Sn3Nb3C4Ge2 (P3m1)

Sn3Nb3C4Ge2 was built from Sn3Si3C4Ge2 (P3m1; itself made from SiC by substitution) by replacing Si by Nb.

How was it computed?
We optimised the atoms and lattice with plane-wave rev-vdW-DF2 in VASP, keeping the symmetry. We then ran r2SCAN+rVV10 (VASP) on the result.

Computing times, on virtual CPUs of a shared server
Method | k-points | One run
rev-vdW-DF2 (VASP) | 11×11×2 | 2.5 min on 8 CPUs
r2SCAN+rVV10 (VASP) | 11×11×2 | 55 min on 2 CPUs
One run is the wall time to compute the 12-atom cell from scratch, at fixed geometry with those k-points, plus any analysis of its bands, orbitals and charges, which differs between methods.

A machine-learned potential finds that this structure, once disturbed, distorts and gains at least 122 meV per atom. The density of states is a broadened average over interpolated bands, and can be 20% or more from the value at the Fermi level itself. The formation energy's elemental references include diamond-cubic C.

Where are the atoms?
The crystal is trigonal, P3m1 (No. 156), with a = 3.368 Å, c = 22.690 Å. Its sites are C 1a (0, 0, 0.3347), 1b (1/3, 2/3, 0.7095), 1c (2/3, 1/3, 0.2000), 1b (1/3, 2/3, 0.0747); Nb 1c (2/3, 1/3, 0.6802), 1b (1/3, 2/3, 0.1661), 1a (0, 0, 0.0418); Ge 1a (0, 0, 0.9257), 1c (2/3, 1/3, 0.5626); Sn 1b (1/3, 2/3, 0.8177), 1c (2/3, 1/3, 0.2994), 1a (0, 0, 0.4339).

What does the calculation predict?
Method | Formation energy (eV/atom) | Volume per atom (Å³) | Density of states within 0.4 eV of E_F (states/eV per atom)
rev-vdW-DF2 | 0.423 | 18.58 | 0.49
r2SCAN+rVV10 | n/a | n/a | 0.44

It has no band gap in rev-vdW-DF2.

What is known of its stability?
In rev-vdW-DF2 it is unstable against its elements.